Relaxed structures: BaCaZr2O6

Hydrostatic pressure was applied to BaCaZr2O6. The atoms and the lattice relaxed at each pressure.

BaCaZr2O6 (P4/mmm), at 3 GPa, relaxed in PBE (VASP):
{"group": "P4/mmm", "cell": {"a": 4.161, "c": 8.317}, "sites": [["Ba", "1c", 0.5, 0.5, 0], ["Ca", "1d", 0.5, 0.5, 0.5], ["O", "1a", 0, 0, 0], ["O", "1b", 0, 0, 0.5], ["O", "4i", 0, 0.5, 0.2613], ["Zr", "2g", 0, 0, 0.2556]]}

BaCaZr2O6 (P4/mmm), at 6 GPa, relaxed in PBE (VASP):
{"group": "P4/mmm", "cell": {"a": 4.136, "c": 8.267}, "sites": [["Ba", "1c", 0.5, 0.5, 0], ["Ca", "1d", 0.5, 0.5, 0.5], ["O", "1a", 0, 0, 0], ["O", "1b", 0, 0, 0.5], ["O", "4i", 0, 0.5, 0.2616], ["Zr", "2g", 0, 0, 0.2555]]}

BaCaZr2O6 (P4/mmm), at 12 GPa, relaxed in PBE (VASP):
{"group": "P4/mmm", "cell": {"a": 4.093, "c": 8.18}, "sites": [["Ba", "1c", 0.5, 0.5, 0], ["Ca", "1d", 0.5, 0.5, 0.5], ["O", "1a", 0, 0, 0], ["O", "1b", 0, 0, 0.5], ["O", "4i", 0, 0.5, 0.2623], ["Zr", "2g", 0, 0, 0.2553]]}
